Relaxed structures: PtCuPS2

In PtCuPS2, a fraction x of the P atoms was replaced by As. Every composition used one cell of 10 atoms with 2 of these sites, and the atoms and the lattice relaxed.

PtCuPS2 (Cmc21), relaxed in LDA (VASP):
{"group": "Cmc2_1", "cell": {"a": 3.66, "b": 15.405, "c": 5.669}, "sites": [["Cu", "4a", 0, 0.0512, 0.9944], ["P", "4a", 0, 0.2682, 0.5895], ["Pt", "4a", 0, 0.3187, 0.9812], ["S", "4a", 0, 0.0844, 0.3741], ["S", "4a", 0, 0.3804, 0.368]]}

PtCuPS2 (Cmc21), relaxed in r2SCAN+SOC (our DFT code):
{"group": "Cmc2_1", "cell": {"a": 3.682, "b": 15.705, "c": 5.733}, "sites": [["Cu", "4a", 0, 0.0502, 0.5035], ["P", "4a", 0, 0.2685, 0.9127], ["Pt", "4a", 0, 0.3178, 0.5205], ["S", "4a", 0, 0.0846, 0.1243], ["S", "4a", 0, 0.3784, 0.1318]]}

PtCuPS2 (Cmc21), relaxed in HISS (our DFT code):
{"group": "Cmc2_1", "cell": {"a": 3.661, "b": 15.74, "c": 5.687}, "sites": [["Cu", "4a", 0, 0.0486, 0.5045], ["P", "4a", 0, 0.2685, 0.9139], ["Pt", "4a", 0, 0.3174, 0.5204], ["S", "4a", 0, 0.0884, 0.1207], ["S", "4a", 0, 0.3756, 0.1334]]}

Pt2Cu2AsPS4 (Cm), relaxed in PBEsol (our DFT code):
{"group": "Cm", "cell": {"a": 15.567, "b": 3.719, "c": 5.764, "beta": 90.42}, "sites": [["As", "2a", 0.2329, 0.5, 0.0927], ["Cu", "2a", 0.0519, 0, 0.9999], ["Cu", "2a", 0.4484, 0.5, 0.4899], ["P", "2a", 0.2679, 0, 0.5914], ["Pt", "2a", 0.1803, 0.5, 0.4914], ["Pt", "2a", 0.3229, 0, 0.9738], ["S", "2a", 0.0847, 0, 0.3771], ["S", "2a", 0.1145, 0.5, 0.8634], ["S", "2a", 0.379, 0, 0.3664], ["S", "2a", 0.4175, 0.5, 0.8685]]}

Pt2Cu2AsPS4 (Cm), relaxed in LDA (VASP):
{"group": "Cm", "cell": {"a": 15.467, "b": 3.699, "c": 5.738, "beta": 90.41}, "sites": [["As", "2a", 0.2328, 0.5, 0.093], ["Cu", "2a", 0.0521, 0, 0.9998], ["Cu", "2a", 0.4482, 0.5, 0.4901], ["P", "2a", 0.2681, 0, 0.5915], ["Pt", "2a", 0.1799, 0.5, 0.4913], ["Pt", "2a", 0.3233, 0, 0.9742], ["S", "2a", 0.0842, 0, 0.3766], ["S", "2a", 0.1139, 0.5, 0.8633], ["S", "2a", 0.3796, 0, 0.3665], ["S", "2a", 0.4179, 0.5, 0.8682]]}

Pt2Cu2AsPS4 (Cm), relaxed in r2SCAN+SOC (our DFT code):
{"group": "Cm", "cell": {"a": 15.763, "b": 3.723, "c": 5.803, "beta": 90.37}, "sites": [["As", "2a", 0.2325, 0.5, 0.0906], ["Cu", "2a", 0.051, 0, 0.0008], ["Cu", "2a", 0.4494, 0.5, 0.4927], ["P", "2a", 0.2683, 0, 0.5897], ["Pt", "2a", 0.1808, 0.5, 0.4895], ["Pt", "2a", 0.3222, 0, 0.9728], ["S", "2a", 0.0844, 0, 0.3773], ["S", "2a", 0.1161, 0.5, 0.8633], ["S", "2a", 0.3777, 0, 0.3672], ["S", "2a", 0.4175, 0.5, 0.8704]]}

Pt2Cu2AsPS4 (Cm), relaxed in HISS (our DFT code):
{"group": "Cm", "cell": {"a": 15.784, "b": 3.702, "c": 5.758, "beta": 90.34}, "sites": [["As", "2a", 0.2321, 0.5, 0.0892], ["Cu", "2a", 0.0495, 0, 0.9995], ["Cu", "2a", 0.4509, 0.5, 0.4926], ["P", "2a", 0.2685, 0, 0.5881], ["Pt", "2a", 0.1814, 0.5, 0.4884], ["Pt", "2a", 0.3213, 0, 0.9737], ["S", "2a", 0.0885, 0, 0.3808], ["S", "2a", 0.1191, 0.5, 0.8616], ["S", "2a", 0.3749, 0, 0.3658], ["S", "2a", 0.4138, 0.5, 0.8747]]}

Pt2Cu2AsPS4 (Cm), relaxed in HSE06 (our DFT code):
{"group": "Cm", "cell": {"a": 15.791, "b": 3.725, "c": 5.779, "beta": 90.37}, "sites": [["As", "2a", 0.2324, 0.5, 0.09], ["Cu", "2a", 0.0501, 0, 0.9997], ["Cu", "2a", 0.4504, 0.5, 0.4919], ["P", "2a", 0.2683, 0, 0.589], ["Pt", "2a", 0.1814, 0.5, 0.4892], ["Pt", "2a", 0.3214, 0, 0.9736], ["S", "2a", 0.088, 0, 0.3801], ["S", "2a", 0.1181, 0.5, 0.8616], ["S", "2a", 0.3757, 0, 0.3658], ["S", "2a", 0.4143, 0.5, 0.8736]]}

PtCuAsS2 (Cmc21), relaxed in HISS (our DFT code):
{"group": "Cmc2_1", "cell": {"a": 3.743, "b": 15.834, "c": 5.828}, "sites": [["As", "4a", 0, 0.2676, 0.591], ["Cu", "4a", 0, 0.0501, 0.9961], ["Pt", "4a", 0, 0.3227, 0.9829], ["S", "4a", 0, 0.0862, 0.3762], ["S", "4a", 0, 0.38, 0.3609]]}

PtCuAsS2 (Cmc21), relaxed in HSE06 (our DFT code):
{"group": "Cmc2_1", "cell": {"a": 3.768, "b": 15.84, "c": 5.85}, "sites": [["As", "4a", 0, 0.2673, 0.592], ["Cu", "4a", 0, 0.0507, 0.9958], ["Pt", "4a", 0, 0.3229, 0.9834], ["S", "4a", 0, 0.0856, 0.3752], ["S", "4a", 0, 0.381, 0.3608]]}
